Trigonal Mo4Cu3Ni3 from first principles

Mo4Cu3Ni3 was built from Mo4Ru3Ni3 (P3m1; itself made from Ru by substitution) by replacing Ru by Cu.

How was it computed?
The geometry is from PBEsol (VASP, 500 eV cutoff) under symmetry constraints. Values from the machine-learned potential MACE-MPA-0 follow a separate relaxation.

Computing times, on virtual CPUs of a shared Intel Xeon server
Method | k-points | One run
PBEsol (VASP) | 14×14×2 | 2.1 min on 6 CPUs
MACE-MPA-0 | n/a | under 1 s on 1 CPU
One run is the wall time to compute the 10-atom cell from scratch, at fixed geometry with those k-points, plus any analysis of its bands, orbitals and charges, which differs between methods.

A machine-learned potential finds that this structure, once disturbed, distorts and gains at least 112 meV per atom. The properties listed below are for a state with no moment on Ni. The density of states is a broadened average over interpolated bands, and can be 20% or more from the value at the Fermi level itself.

Where are the atoms?
data_Mo4Cu3Ni3
_symmetry_space_group_name_H-M 'P3m1'
_symmetry_Int_Tables_number 156
_cell_length_a 2.652
_cell_length_b 2.652
_cell_length_c 21.325
_cell_angle_alpha 90
_cell_angle_beta 90
_cell_angle_gamma 120
loop_
_atom_site_label
_atom_site_fract_x
_atom_site_fract_y
_atom_site_fract_z
Ni1 0 0 0.241
Ni2 0.3333 0.6667 0.7653
Ni3 0.3333 0.6667 0.95
Mo1 0 0 0.0451
Mo2 0 0 0.437
Mo3 0.3333 0.6667 0.5527
Mo4 0 0 0.6694
Cu1 0.3333 0.6667 0.1495
Cu2 0.3333 0.6667 0.3325
Cu3 0 0 0.8575

What does the calculation predict?
Formation energy (eV/atom): PBEsol gives 0.225, MACE-MPA-0 gives 0.227
Volume per atom (Å³): PBEsol gives 12.99, MACE-MPA-0 gives 13.52
Density of states at E_F (states/eV per atom): PBEsol gives 0.86

It has no band gap in PBEsol, and the states at the Fermi level are mainly Mo d and Ni d.

What is known of its stability?
At 0 K, MACE-MPA-0 finds it unstable, with imaginary vibration at the zone centre (down to 47i cm⁻¹). In PBEsol it is unstable against its elements.